Relaxed structures: HfZr3O8

In HfZr3O8, one Zr atom in 6 (site 1 of 2) was replaced by V or Pd. All runs used one cell of 24 atoms, in which the atoms and the lattice relaxed.

V substituting for Zr (site 1 of 2) in HfZr3O8 (Immm), 1 in 6, spin-polarized, relaxed in PBE (Quantum ESPRESSO):
{"group": "Pmmm", "cell": {"a": 6.454, "b": 6.841, "c": 6.875}, "sites": [["Hf", "1c", 0, 0, 0.5], ["Hf", "1f", 0.5, 0.5, 0], ["O", "2m", 0, 0.1941, 0], ["O", "2n", 0, 0.3057, 0.5], ["O", "2o", 0.5, 0.1967, 0], ["O", "2p", 0.5, 0.2906, 0.5], ["O", "4w", 0.2612, 0, 0.3111], ["O", "4x", 0.2516, 0.5, 0.1953], ["V", "1d", 0.5, 0, 0.5], ["Zr", "1e", 0, 0.5, 0], ["Zr", "2i", 0.253, 0, 0], ["Zr", "2l", 0.2513, 0.5, 0.5]]}

Pd substituting for Zr (site 1 of 2) in HfZr3O8 (Immm), 1 in 6, relaxed in PBE (Quantum ESPRESSO):
{"group": "Pmmm", "cell": {"a": 6.487, "b": 6.862, "c": 6.903}, "sites": [["Hf", "1c", 0, 0, 0.5], ["Hf", "1f", 0.5, 0.5, 0], ["O", "2m", 0, 0.1928, 0], ["O", "2n", 0, 0.3054, 0.5], ["O", "2o", 0.5, 0.1955, 0], ["O", "2p", 0.5, 0.2999, 0.5], ["O", "4w", 0.2542, 0, 0.3085], ["O", "4x", 0.2509, 0.5, 0.1939], ["Pd", "1d", 0.5, 0, 0.5], ["Zr", "1e", 0, 0.5, 0], ["Zr", "2i", 0.2534, 0, 0], ["Zr", "2l", 0.2501, 0.5, 0.5]]}
